Relaxed structures: LiZn

The outermost plane of Li on both faces of a (111) film of LiZn was replaced by Cu, Cd or Au. The film has 12 atoms in its cell. They relaxed, at the in-plane lattice that an earlier step gave it.

A (111) film of LiZn, about 11 Å thick, relaxed in PBE (VASP):
12
Lattice="4.3595 0 0 -2.1797 3.7754 0 0 0 22.7862" pbc="T T F"
Li 0 2.517 6.481
Zn 0 0 7.565
Zn 2.18 1.258 8.119
Li 0 2.517 9.205
Li 0 0 10.132
Zn 2.18 1.258 10.885
Zn 0 2.517 11.901
Li 0 0 12.654
Li 2.18 1.258 13.581
Zn 0 2.517 14.667
Zn 0 0 15.221
Li 2.18 1.258 16.306

A (111) film of LiZn, about 11 Å thick, with Cu for the outermost Li, relaxed in PBE (VASP):
12
Lattice="4.3595 0 0 -2.1797 3.7754 0 0 0 22.8334" pbc="T T F"
Cu 0 2.517 7.084
Zn 0 0 7.311
Zn 2.18 1.258 8.071
Li 0 2.517 9.411
Li 0 0 10.108
Zn 2.18 1.258 10.873
Zn 0 2.517 11.961
Li 0 0 12.726
Li 2.18 1.258 13.422
Zn 0 2.517 14.762
Zn 0 0 15.522
Cu 2.18 1.258 15.75

A (111) film of LiZn, about 11 Å thick, with Cd for the outermost Li, relaxed in PBE (VASP):
12
Lattice="4.3595 0 0 -2.1797 3.7754 0 0 0 22.8334" pbc="T T F"
Cd 0 2.517 6.311
Zn 0 0 7.483
Zn 2.18 1.258 8.264
Li 0 2.517 9.16
Li 0 0 10.11
Zn 2.18 1.258 10.999
Zn 0 2.517 11.834
Li 0 0 12.724
Li 2.18 1.258 13.674
Zn 0 2.517 14.569
Zn 0 0 15.35
Cd 2.18 1.258 16.522

A (111) film of LiZn, about 11 Å thick, with Au for the outermost Li, relaxed in PBE (VASP):
12
Lattice="4.3595 0 0 -2.1797 3.7754 0 0 0 22.8334" pbc="T T F"
Au 0 2.517 6.985
Zn 0 0 7.133
Zn 2.18 1.258 8.178
Li 0 2.517 9.442
Li 0 0 10.101
Zn 2.18 1.258 10.859
Zn 0 2.517 11.974
Li 0 0 12.733
Li 2.18 1.258 13.391
Zn 0 2.517 14.655
Zn 0 0 15.701
Au 2.18 1.258 15.848
